Relaxed structures: EuGa2S2Se2

Biaxial strain was applied to EuGa2S2Se2 in the (001) plane. Positive strain is tensile. Indices refer to the conventional cell of the ordered crystal (Pm). The atoms and the rest of the lattice relaxed, so that the only stress is the imposed one.

EuGa2S2Se2 (Pm), -1.5% biaxial strain in the (001) plane, spin-polarized, relaxed in PBE (VASP):
{"group": "Pm", "cell": {"a": 6.026, "b": 10.537, "c": 6.217, "beta": 118.76}, "sites": [["Eu", "2c", 0.4974, 0.2538, 0.5025], ["Ga", "1a", 0.2494, 0, 0.7676], ["Ga", "1a", 0.7775, 0, 0.2447], ["Ga", "1b", 0.223, 0.5, 0.7486], ["Ga", "1b", 0.764, 0.5, 0.2264], ["S", "1a", 0.2036, 0, 0.3699], ["S", "1b", 0.6396, 0.5, 0.8092], ["S", "2c", 0.9939, 0.3348, 0.4904], ["Se", "1a", 0.8087, 0, 0.6572], ["Se", "1b", 0.3302, 0.5, 0.1784], ["Se", "2c", 0.5108, 0.1776, 0.0062]]}

EuGa2S2Se2 (Pm), +1.5% biaxial strain in the (001) plane, spin-polarized, relaxed in PBE (VASP):
{"group": "Pm", "cell": {"a": 6.199, "b": 10.858, "c": 6.206, "beta": 119.92}, "sites": [["Eu", "2c", 0.9939, 0.2529, 0.496], ["Ga", "1a", 0.4757, 0, 0.2446], ["Ga", "1a", 0.5347, 0, 0.7779], ["Ga", "1b", 0.4813, 0.5, 0.2276], ["Ga", "1b", 0.5345, 0.5, 0.7638], ["S", "1a", 0.8273, 0, 0.1957], ["S", "1b", 0.8264, 0.5, 0.6334], ["S", "2c", 0.5066, 0.3384, 0.9964], ["Se", "1a", 0.1534, 0, 0.8117], ["Se", "1b", 0.1598, 0.5, 0.3427], ["Se", "2c", 0.503, 0.1734, 0.509]]}

EuGa2S2Se2 (Pm), +3% biaxial strain in the (001) plane, spin-polarized, relaxed in PBE (VASP):
{"group": "Pm", "cell": {"a": 6.194, "b": 11.018, "c": 6.195, "beta": 118.86}, "sites": [["Eu", "2c", 0.9922, 0.2528, 0.4937], ["Ga", "1a", 0.4722, 0, 0.2419], ["Ga", "1a", 0.5339, 0, 0.7768], ["Ga", "1b", 0.4856, 0.5, 0.2309], ["Ga", "1b", 0.5346, 0.5, 0.7651], ["S", "1a", 0.8228, 0, 0.1903], ["S", "1b", 0.8256, 0.5, 0.6313], ["S", "2c", 0.5097, 0.3403, 0.999], ["Se", "1a", 0.1536, 0, 0.8131], ["Se", "1b", 0.1651, 0.5, 0.3502], ["Se", "2c", 0.5013, 0.1713, 0.5075]]}

EuGa2S2Se2 (Pm), +3% biaxial strain in the (001) plane, other dimensions held, spin-polarized, relaxed in PBE (VASP):
{"group": "Pm", "cell": {"a": 6.253, "b": 11.018, "c": 6.266, "beta": 119.56}, "sites": [["Eu", "2c", 0.9922, 0.2529, 0.4938], ["Ga", "1a", 0.4733, 0, 0.2426], ["Ga", "1a", 0.5338, 0, 0.7771], ["Ga", "1b", 0.4836, 0.5, 0.2297], ["Ga", "1b", 0.5356, 0.5, 0.7654], ["S", "1a", 0.8208, 0, 0.1917], ["S", "1b", 0.823, 0.5, 0.6306], ["S", "2c", 0.5092, 0.3411, 0.9986], ["Se", "1a", 0.1565, 0, 0.8123], ["Se", "1b", 0.1666, 0.5, 0.3498], ["Se", "2c", 0.502, 0.1705, 0.508]]}
